Relaxed structures: Mg2Cd5ZnS8

One point defect at a time was put into Mg2Cd5ZnS8: Zn-on-Cd antisite (site 1 of 5); H interstitial. The perfect cell has 32 atoms. Its lattice was held, and the atoms relaxed.

Mg2Cd5ZnS8 (Cm), relaxed in r2SCAN:
{"group": "Cm", "cell": {"a": 15.048, "b": 4.074, "c": 14.142, "beta": 118.02}, "sites": [["Cd", "2a", 0.0021, 0.5, 0.4156], ["Cd", "2a", 0.2464, 0, 0.9571], ["Cd", "2a", 0.2469, 0.5, 0.2064], ["Cd", "2a", 0.2551, 0.5, 0.7108], ["Cd", "2a", 0.4978, 0.5, 0.6717], ["Mg", "2a", 0.0004, 0, 0.161], ["Mg", "2a", 0.2487, 0, 0.4567], ["S", "2a", 0.0541, 0, 0.8727], ["S", "2a", 0.0552, 0.5, 0.1051], ["S", "2a", 0.0639, 0.5, 0.6175], ["S", "2a", 0.0645, 0, 0.3563], ["S", "2a", 0.3068, 0.5, 0.5644], ["S", "2a", 0.3109, 0, 0.3261], ["S", "2a", 0.3164, 0.5, 0.0751], ["S", "2a", 0.3225, 0, 0.8294], ["Zn", "2a", 0.4996, 0, 0.9201]]}

Mg2Cd5ZnS8 (started in Cm), relaxed in PBEsol (doubtful: it relaxed to a cell whose proportions differ from the given one's by over 8%):
32
Lattice="-7.4654 2.0237 -0.0047 0 8.0947 0 -0.8759 -2.0237 -12.3998" pbc="T T T"
S -4.122 2.024 -11.481
S -4.122 6.071 -11.481
S -8.196 2.023 -11.109
S -8.196 6.071 -11.109
Mg -1.93 2.023 -10.405
Mg -1.93 6.071 -10.405
Cd -6.013 2.024 -9.845
Cd -6.013 6.071 -9.845
S -5.844 4.048 -8.37
S -5.844 8.095 -8.37
S -2.276 2.023 -7.973
S -2.276 6.071 -7.973
Cd -3.59 0 -7.245
Cd -3.59 4.047 -7.245
Mg -7.639 4.048 -6.731
Mg -7.639 8.095 -6.731
S -7.473 2.024 -5.384
S -7.473 6.071 -5.384
S -3.987 4.047 -4.746
S -3.987 8.094 -4.746
Cd -5.322 2.023 -4.073
Cd -5.322 6.071 -4.073
Cd -1.754 0 -3.581
Cd -1.754 4.048 -3.581
S -1.53 2.024 -2.116
S -1.53 6.071 -2.116
S -5.815 2.023 -1.589
S -5.815 6.071 -1.589
Zn -6.938 4.047 -1.006
Zn -6.938 8.094 -1.006
Cd -3.507 2.024 -0.536
Cd -3.507 6.071 -0.536

Mg2Cd5ZnS8 (Cm), relaxed in r2SCAN+D4:
{"group": "Cm", "cell": {"a": 14.994, "b": 4.058, "c": 14.089, "beta": 118.0}, "sites": [["Cd", "2a", 0.0022, 0.5, 0.4156], ["Cd", "2a", 0.2463, 0, 0.9569], ["Cd", "2a", 0.2469, 0.5, 0.2064], ["Cd", "2a", 0.2551, 0.5, 0.7107], ["Cd", "2a", 0.4977, 0.5, 0.6718], ["Mg", "2a", 0.0005, 0, 0.161], ["Mg", "2a", 0.2486, 0, 0.4567], ["S", "2a", 0.0541, 0, 0.8728], ["S", "2a", 0.0552, 0.5, 0.1051], ["S", "2a", 0.0639, 0.5, 0.6176], ["S", "2a", 0.0646, 0, 0.3562], ["S", "2a", 0.3066, 0.5, 0.5643], ["S", "2a", 0.311, 0, 0.3262], ["S", "2a", 0.3165, 0.5, 0.0752], ["S", "2a", 0.3226, 0, 0.8295], ["Zn", "2a", 0.4997, 0, 0.9201]]}

A neutral Zn-on-Cd antisite (site 1 of 5) in Mg2Cd5ZnS8 (Cm), 32-atom cell, relaxed in r2SCAN:
32
Lattice="-7.524 2.037 -0.002 0 8.1481 0 -0.8781 -2.037 -12.4852" pbc="T T T"
S -4.179 2.148 -11.656
S -4.153 5.999 -11.662
S -0.786 0.006 -11.177
S -8.258 6.103 -11.159
Mg -1.99 2.057 -10.504
Mg -1.969 6.09 -10.513
Cd -6.067 2.063 -9.95
Cd -6.02 6.085 -9.941
S -5.871 8.152 -8.467
S -5.899 4.071 -8.407
S -2.279 2.04 -8.051
S -2.277 6.108 -8.063
Cd -3.604 -0.002 -7.295
Cd -3.61 4.076 -7.295
Mg -7.707 4.081 -6.763
Mg -7.681 8.143 -6.813
S -7.557 2.02 -5.428
S -7.536 6.13 -5.407
S -4.029 4.076 -4.774
S -4.007 8.146 -4.772
Cd -5.379 2.03 -4.103
Cd -5.364 6.118 -4.055
Cd -1.761 -0.031 -3.557
Cd -1.785 4.109 -3.582
S -1.496 2.052 -2.13
S -1.638 6.101 -2.005
S -5.866 2.023 -1.586
S -5.723 6.121 -1.512
Zn -6.951 4.094 -0.992
Zn -7 8.127 -0.978
Cd -3.51 2.035 -0.546
Zn -3.518 6.111 -0.513

A neutral Zn-on-Cd antisite (site 1 of 5) in Mg2Cd5ZnS8 (Cm), 32-atom cell, relaxed in PBEsol (doubtful: it relaxed to a cell whose proportions differ from the given one's by over 8%):
32
Lattice="-7.4654 2.0237 -0.0047 0 8.0947 0 -0.8759 -2.0237 -12.3998" pbc="T T T"
S -4.163 2.132 -11.588
S -4.137 5.961 -11.593
S -8.235 2.03 -11.112
S -8.186 6.063 -11.093
Mg -1.981 2.042 -10.434
Mg -1.959 6.051 -10.442
Cd -6.021 2.049 -9.883
Cd -5.976 6.045 -9.875
S -5.851 4.044 -8.36
S -5.822 8.098 -8.421
S -2.277 2.026 -7.986
S -2.276 6.068 -7.998
Cd -3.584 -0.001 -7.243
Cd -3.589 4.049 -7.242
Mg -7.621 8.09 -6.761
Mg -7.648 4.054 -6.707
S -7.493 2.006 -5.37
S -7.473 6.091 -5.349
S -3.996 4.049 -4.743
S -3.974 8.093 -4.741
Cd -5.327 2.016 -4.074
Cd -5.313 6.077 -4.031
Cd -1.776 4.081 -3.55
Cd -1.753 -0.029 -3.529
S -1.493 2.037 -2.113
S -1.628 6.062 -1.995
S -5.817 2.01 -1.584
S -5.681 6.081 -1.515
Zn -6.892 4.067 -0.998
Zn -6.941 8.074 -0.986
Cd -3.489 2.022 -0.543
Zn -3.499 6.071 -0.521

A neutral Zn-on-Cd antisite (site 1 of 5) in Mg2Cd5ZnS8 (Cm), 32-atom cell, relaxed in r2SCAN+D4:
32
Lattice="-7.497 2.0289 -0.0029 0 8.1156 0 -0.8766 -2.0289 -12.4396" pbc="T T T"
S -4.166 2.139 -11.614
S -4.139 5.975 -11.621
S -0.787 0.007 -11.137
S -8.231 6.078 -11.119
Mg -1.986 2.048 -10.466
Mg -1.964 6.066 -10.476
Cd -6.049 2.055 -9.915
Cd -5.999 6.061 -9.905
S -5.879 4.054 -8.374
S -5.85 8.119 -8.436
S -2.27 2.032 -8.023
S -2.268 6.084 -8.036
Cd -3.591 -0.002 -7.267
Cd -3.597 4.059 -7.268
Mg -7.654 8.111 -6.792
Mg -7.681 4.065 -6.738
S -7.531 2.011 -5.41
S -7.51 6.107 -5.389
S -4.016 4.06 -4.756
S -3.992 8.113 -4.753
Cd -5.362 2.021 -4.087
Cd -5.348 6.094 -4.04
Cd -1.78 4.094 -3.57
Cd -1.755 -0.032 -3.543
S -1.489 2.044 -2.122
S -1.631 6.076 -1.996
S -5.845 2.015 -1.58
S -5.702 6.096 -1.506
Zn -6.923 4.078 -0.99
Zn -6.973 8.093 -0.976
Cd -3.497 2.027 -0.546
Zn -3.506 6.087 -0.514

A neutral H interstitial in Mg2Cd5ZnS8 (Cm), 32-atom cell, relaxed in r2SCAN:
33
Lattice="-7.524 2.037 -0.002 0 8.1481 0 -0.8781 -2.037 -12.4852" pbc="T T T"
S -4.174 1.981 -11.583
S -4.214 6.072 -11.517
S -0.818 -0.065 -11.197
S -0.812 4.009 -11.21
Mg -1.99 1.986 -10.502
Mg -1.997 6.029 -10.517
Cd -6.127 2.162 -10.062
Cd -6.149 6.148 -9.829
S -5.875 4.04 -8.379
S -5.791 0.349 -8.182
S -2.237 1.951 -8.06
S -2.247 5.97 -8.063
H -5.594 1.57 -7.486
Cd -3.6 3.943 -7.28
Cd -3.397 -0.131 -7.203
Mg -7.688 4.009 -6.775
Mg -7.742 8.06 -6.722
S -7.63 1.976 -5.415
S -7.553 6.03 -5.422
S -4.053 3.993 -4.779
S -4.063 8.079 -4.76
Cd -5.436 1.97 -4.116
Cd -5.39 6.028 -4.079
Cd -1.825 -0.047 -3.56
Cd -1.804 4.006 -3.61
S -1.584 1.991 -2.112
S -1.576 6.041 -2.141
S -5.916 1.974 -1.608
S -5.895 6.047 -1.582
Zn -7.032 4.014 -1.025
Zn -7.041 8.081 -1.019
Cd -3.596 1.959 -0.545
Cd -3.552 6.092 -0.538

A neutral H interstitial in Mg2Cd5ZnS8 (Cm), 32-atom cell, relaxed in PBEsol (doubtful: it relaxed to a cell whose proportions differ from the given one's by over 8%):
33
Lattice="-7.4654 2.0237 -0.0047 0 8.0947 0 -0.8759 -2.0237 -12.3998" pbc="T T T"
S -4.132 1.978 -11.53
S -4.2 6.039 -11.435
S -0.815 -0.056 -11.136
S -8.231 6.024 -11.12
Mg -1.964 1.992 -10.422
Mg -1.986 5.996 -10.437
Cd -6.078 2.127 -10.042
Cd -6.082 6.058 -9.724
S -5.823 3.947 -8.313
S -5.77 0.326 -8.171
S -2.235 1.937 -7.99
S -2.267 5.941 -7.994
H -5.638 1.626 -7.536
Cd -3.421 -0.117 -7.164
Cd -3.566 3.918 -7.211
Mg -7.635 3.965 -6.708
Mg -7.693 7.994 -6.676
S -7.552 1.943 -5.356
S -7.494 5.981 -5.363
S -4.018 3.972 -4.737
S -4.026 8.025 -4.729
Cd -5.375 1.956 -4.084
Cd -5.343 5.995 -4.052
Cd -1.794 3.988 -3.569
Cd -1.81 -0.054 -3.537
S -1.573 1.973 -2.104
S -1.56 6.007 -2.112
S -5.857 1.967 -1.6
S -5.845 6.016 -1.577
Zn -6.969 3.992 -1.037
Zn -6.969 8.039 -1.009
Cd -3.56 1.948 -0.545
Cd -3.53 6.068 -0.54

A neutral H interstitial in Mg2Cd5ZnS8 (Cm), 32-atom cell, relaxed in r2SCAN+D4:
33
Lattice="-7.497 2.0289 -0.0029 0 8.1156 0 -0.8766 -2.0289 -12.4396" pbc="T T T"
S -4.161 1.972 -11.54
S -4.207 6.048 -11.469
S -0.818 -0.067 -11.156
S -0.81 3.993 -11.17
Mg -1.983 1.977 -10.465
Mg -1.995 6.003 -10.482
Cd -6.109 2.16 -10.023
Cd -6.135 6.148 -9.78
S -5.854 4.036 -8.351
S -5.766 0.353 -8.154
S -2.225 1.938 -8.033
S -2.237 5.937 -8.038
H -5.558 1.576 -7.452
Cd -3.587 3.919 -7.255
Cd -3.384 -0.139 -7.182
Mg -7.658 3.99 -6.751
Mg -7.71 8.024 -6.705
S -7.607 1.964 -5.399
S -7.527 6.005 -5.404
S -4.039 3.974 -4.762
S -4.05 8.044 -4.746
Cd -5.421 1.959 -4.106
Cd -5.373 6.001 -4.064
Cd -1.799 3.99 -3.597
Cd -1.823 -0.047 -3.548
S -1.579 1.983 -2.104
S -1.572 6.017 -2.131
S -5.896 1.965 -1.605
S -5.875 6.022 -1.577
Zn -7.006 3.996 -1.022
Zn -7.013 8.049 -1.017
Cd -3.586 1.951 -0.544
Cd -3.542 6.069 -0.533
